Relaxed structures: LiAlO2

In LiAlO2, a fraction x of the Li atoms was replaced by Na. Every composition used one cell of 16 atoms with 4 of these sites, and the atoms and the lattice relaxed.

NaLi3Al4O8 (C2), relaxed in PBE (our DFT code):
{"group": "C2", "cell": {"a": 7.349, "b": 7.578, "c": 6.523, "beta": 90.28}, "sites": [["Al", "2a", 0, 0.6853, 0], ["Al", "2b", 0, 0.3179, 0.5], ["Al", "4c", 0.1777, 0.9989, 0.7451], ["Li", "2b", 0, 0.6836, 0.5], ["Li", "4c", 0.1856, 0.0033, 0.2547], ["Na", "2a", 0, 0.304, 0], ["O", "4c", 0.021, 0.1736, 0.7089], ["O", "4c", 0.0269, 0.8149, 0.7744], ["O", "4c", 0.1838, 0.4707, 0.4751], ["O", "4c", 0.1942, 0.5431, 0.0272]]}

NaLiAl2O4 (C2221), relaxed in PBEsol (VASP):
{"group": "C222_1", "cell": {"a": 7.231, "b": 7.687, "c": 6.683}, "sites": [["Al", "4a", 0.1788, 0, 0], ["Al", "4b", 0, 0.3107, 0.75], ["Li", "4a", 0.1843, 0, 0.5], ["Na", "4b", 0, 0.302, 0.25], ["O", "8c", 0.0236, 0.1738, 0.9581], ["O", "8c", 0.1926, 0.4536, 0.7205]]}

NaLiAl2O4 (C2221), relaxed in PBE (our DFT code):
{"group": "C222_1", "cell": {"a": 7.315, "b": 7.755, "c": 6.717}, "sites": [["Al", "4a", 0.1798, 0, 0], ["Al", "4b", 0, 0.31, 0.75], ["Li", "4a", 0.1818, 0, 0.5], ["Na", "4b", 0, 0.3028, 0.25], ["O", "8c", 0.0254, 0.173, 0.9575], ["O", "8c", 0.1915, 0.4523, 0.7195]]}

NaLiAl2O4 (C2221), relaxed in r2SCAN (our DFT code):
{"group": "C222_1", "cell": {"a": 7.21, "b": 7.653, "c": 6.671}, "sites": [["Al", "4a", 0.1786, 0, 0], ["Al", "4b", 0, 0.3111, 0.75], ["Li", "4a", 0.1841, 0, 0.5], ["Na", "4b", 0, 0.3015, 0.25], ["O", "8c", 0.024, 0.1742, 0.9577], ["O", "8c", 0.1926, 0.4537, 0.7199]]}

Na3LiAl4O8 (C2), relaxed in PBE (our DFT code):
{"group": "C2", "cell": {"a": 7.691, "b": 7.479, "c": 6.936, "beta": 90.02}, "sites": [["Al", "2a", 0, 0.1844, 0], ["Al", "2b", 0, 0.8111, 0.5], ["Al", "4c", 0.1912, 0.4993, 0.7523], ["Li", "2a", 0, 0.8244, 0], ["Na", "2b", 0, 0.2037, 0.5], ["Na", "4c", 0.2012, 0.5022, 0.2454], ["O", "4c", 0.0484, 0.3167, 0.7968], ["O", "4c", 0.05, 0.6877, 0.7151], ["O", "4c", 0.1706, 0.0297, 0.0471], ["O", "4c", 0.1828, 0.9525, 0.4556]]}

NaAlO2 (P41212), relaxed in PBEsol (VASP):
{"group": "P4_12_12", "cell": {"a": 5.342, "c": 7.06}, "sites": [["Al", "4a", 0.1914, 0.1914, 0], ["Na", "4a", 0.2055, 0.2055, 0.5], ["O", "8b", 0.1326, 0.7703, 0.4526]]}

NaAlO2 (P41212), relaxed in PBE (our DFT code):
{"group": "P4_12_12", "cell": {"a": 5.403, "c": 7.082}, "sites": [["Al", "4a", 0.1921, 0.1921, 0], ["Na", "4a", 0.2038, 0.2038, 0.5], ["O", "8b", 0.1299, 0.7701, 0.4518]]}
